Ir6SnGe2B6 (Fmmm)

Ir6SnGe2B6 was modelled from Ir2GaB2 (I4/mmm) by replacing Ga by Ge, then replacing 33.3% of the Ge by Sn in an ordered pattern.

r2SCAN: meta-GGA DFT (VASP), gave the structure
PET-OMAD-S: machine-learned potential, relaxed for itself

Computing times, on virtual CPUs of a shared AMD EPYC server
Method | k-points | One run
r2SCAN (VASP) | 8×8×8 | not given
r2SCAN (GPAW) | 8×8×8 | 15 min on 8 CPUs
PET-OMAD-S | n/a | under 1 s on 1 CPU
One run is the wall time to compute the 15-atom cell from scratch, at fixed geometry with those k-points, plus any analysis of its bands, orbitals and charges, which differs between methods.

The density of states is a broadened average over interpolated bands, and can be 20% or more from the value at the Fermi level itself.

Property | Method and value
Formation energy (eV/atom) | r2SCAN gives −0.094, PET-OMAD-S gives −0.126
Volume per atom (Å³) | r2SCAN gives 12.15, PET-OMAD-S gives 11.91
Density of states within 0.4 eV of E_F (states/eV per atom) | r2SCAN gives 0.34

It has no band gap in r2SCAN, and the states at the Fermi level are mainly Ir d.

At 0 K, PET-OMAD-S finds it unstable, with imaginary vibration at the zone centre (down to 54i cm⁻¹). Its r2SCAN energy of mixing from Ir2GeB2 and Ir2SnB2 in the I4/mmm structure is +10 meV/atom.

The crystal is orthorhombic, Fmmm (No. 69), with a = 4.506 Å, b = 11.851 Å, c = 13.656 Å. Its sites are B 16j (1/4, 1/4, 0.0903), 8f (1/4, 1/4, 1/4); Sn 4a (0, 0, 0); Ge 8i (0, 0, 0.3357); Ir 8h (0, 0.3657, 0), 16m (0, 0.1231, 0.1724).